Relaxed structures: Si2GeSn

In Si2GeSn, one Sn atom in 8 (next to 4 Si) was replaced by Mg, As or Sb. All runs used one cell of 32 atoms, in which the atoms and the lattice relaxed.

Si2GeSn (P1), relaxed in PBEsol:
32
Lattice="7.3363 -6.1079 0.0354 6.5761 2.0363 6.6734 -0.7605 -8.144 6.6376" pbc="T T T"
Sn 6.441 -6.109 0.837
Ge 6.176 -8.145 2.494
Ge 6.176 -4.073 2.494
Si 3.721 -4.071 2.89
Si 3.721 0.001 2.89
Ge 2.875 -6.106 3.896
Ge 2.875 -2.034 3.896
Si 7.747 -8.143 4.375
Si 7.747 -4.071 4.375
Si 7.5 -10.18 5.657
Si 7.5 -6.108 5.657
Si 7.5 -2.036 5.657
Si 3.484 -10.18 6.184
Si 3.484 -6.108 6.184
Si 10.821 -4.072 6.22
Si 3.484 -2.036 6.184
Sn 9.608 -10.18 7.103
Sn 2.272 -8.144 7.068
Sn 9.608 -6.108 7.103
Sn 9.608 -2.036 7.103
Sn 5.68 -10.181 7.475
Sn 5.68 -6.109 7.475
Sn 5.68 -2.037 7.475
Ge 5.416 -8.145 9.131
Ge 5.416 -4.073 9.131
Si 10.297 -10.179 9.563
Si 10.297 -6.107 9.563
Ge 9.451 -12.214 10.569
Ge 9.451 -8.142 10.569
Si 6.986 -8.143 11.013
Si 6.986 -4.071 11.013
Si 6.739 -6.108 12.295

Mg substituting for Sn (next to 4 Si) in Si2GeSn (P1), 1 in 8, relaxed in PBEsol:
32
Lattice="7.0797 -6.0543 0.0324 6.3604 2.0389 6.6489 -0.7289 -8.0631 6.579" pbc="T T T"
Sn 6.422 -5.799 0.853
Ge 5.97 -7.839 2.424
Ge 6.046 -3.753 2.466
Si 3.595 -3.86 2.567
Ge 2.827 -1.875 3.725
Ge 2.885 -5.849 3.807
Si 7.502 -7.902 4.286
Si 0.451 -5.876 4.279
Si 7.587 -3.768 4.379
Si 7.071 -9.908 5.521
Si 7.326 -5.857 5.553
Si 7.578 -1.759 5.724
Si 3.493 -2.271 5.987
Si 3.318 -6.11 6.151
Si 10.561 -3.872 6.209
Sn 2.579 -8.518 6.792
Si 9.688 -1.786 6.846
Sn 9.524 -6.159 6.892
Sn 9.102 -10.144 7.098
Sn 5.105 -9.894 7.241
Sn 5.538 -5.909 7.402
Sn 5.603 -1.767 7.386
Mg 8.032 -3.785 7.859
Ge 5.355 -7.963 9.043
Ge 5.295 -3.836 9.033
Si 2.93 -7.879 9.336
Si 9.949 -9.82 9.507
Si 9.906 -5.936 9.458
Ge 9.261 -11.915 10.469
Ge 9.299 -7.872 10.809
Si 6.867 -7.873 10.892
Si 6.714 -5.901 12.172

As substituting for Sn (next to 4 Si) in Si2GeSn (P1), 1 in 8, relaxed in PBEsol:
32
Lattice="7.3121 -6.1106 0.0189 6.5395 2.0369 6.5867 -0.7646 -8.1377 6.5566" pbc="T T T"
Sn 6.417 -6.066 0.849
Ge 6.132 -8.134 2.454
Ge 6.151 -4.043 2.499
Si 3.675 -4.067 2.751
Si 3.703 0.03 2.877
Ge 2.823 -6.107 3.764
Ge 2.822 -2.034 3.762
Si 7.703 -8.147 4.299
Si 7.733 -4.077 4.364
Si 7.457 -10.178 5.548
Si 7.477 -6.131 5.578
Si 7.571 -2.041 5.652
Si 3.473 -6.111 6.05
Si 3.539 -2.05 6.028
Si 3.404 -10.26 6.167
Si 10.725 -3.977 6.189
Sn 9.583 -10.17 6.96
Sn 2.232 -8.136 6.978
Sn 9.602 -6.135 6.98
As 9.605 -2.037 6.977
Sn 5.654 -10.183 7.383
Sn 5.655 -6.109 7.381
Sn 5.698 -2.03 7.408
Ge 5.375 -8.151 9.033
Ge 5.367 -4.075 9.018
Si 10.242 -10.17 9.417
Si 10.238 -6.137 9.451
Ge 9.401 -12.176 10.439
Ge 9.389 -8.174 10.447
Si 6.955 -8.146 10.902
Si 6.93 -4.066 10.867
Si 6.661 -6.096 12.124

Sb substituting for Sn (next to 4 Si) in Si2GeSn (P1), 1 in 8, relaxed in PBEsol:
32
Lattice="7.3334 -6.139 0.0321 6.5705 2.0466 6.6468 -0.7536 -8.174 6.6015" pbc="T T T"
Sn 6.45 -6.12 0.853
Ge 6.171 -8.174 2.485
Ge 6.19 -4.077 2.494
Si 3.742 -4.089 2.919
Si 3.722 0.012 2.891
Ge 2.858 -6.148 3.854
Ge 2.862 -2.031 3.856
Si 7.741 -8.187 4.351
Si 7.759 -4.114 4.367
Si 7.495 -10.229 5.604
Si 7.497 -6.156 5.618
Si 7.473 -2.051 5.599
Si 3.482 -6.134 6.141
Si 3.512 -2.054 6.136
Si 3.491 -10.206 6.16
Si 10.817 -4.106 6.2
Sn 9.606 -10.224 7.05
Sn 2.25 -8.166 7.037
Sn 9.601 -6.165 7.067
Sb 9.603 -2.047 7.07
Sn 5.681 -6.122 7.436
Sn 5.703 -10.211 7.451
Sn 5.695 -2.034 7.465
Ge 5.415 -8.165 9.09
Ge 5.412 -4.088 9.091
Si 10.295 -10.219 9.509
Si 10.292 -6.145 9.528
Ge 9.455 -12.252 10.509
Ge 9.445 -8.192 10.516
Si 6.992 -8.161 10.96
Si 6.976 -4.083 10.961
Si 6.722 -6.125 12.219
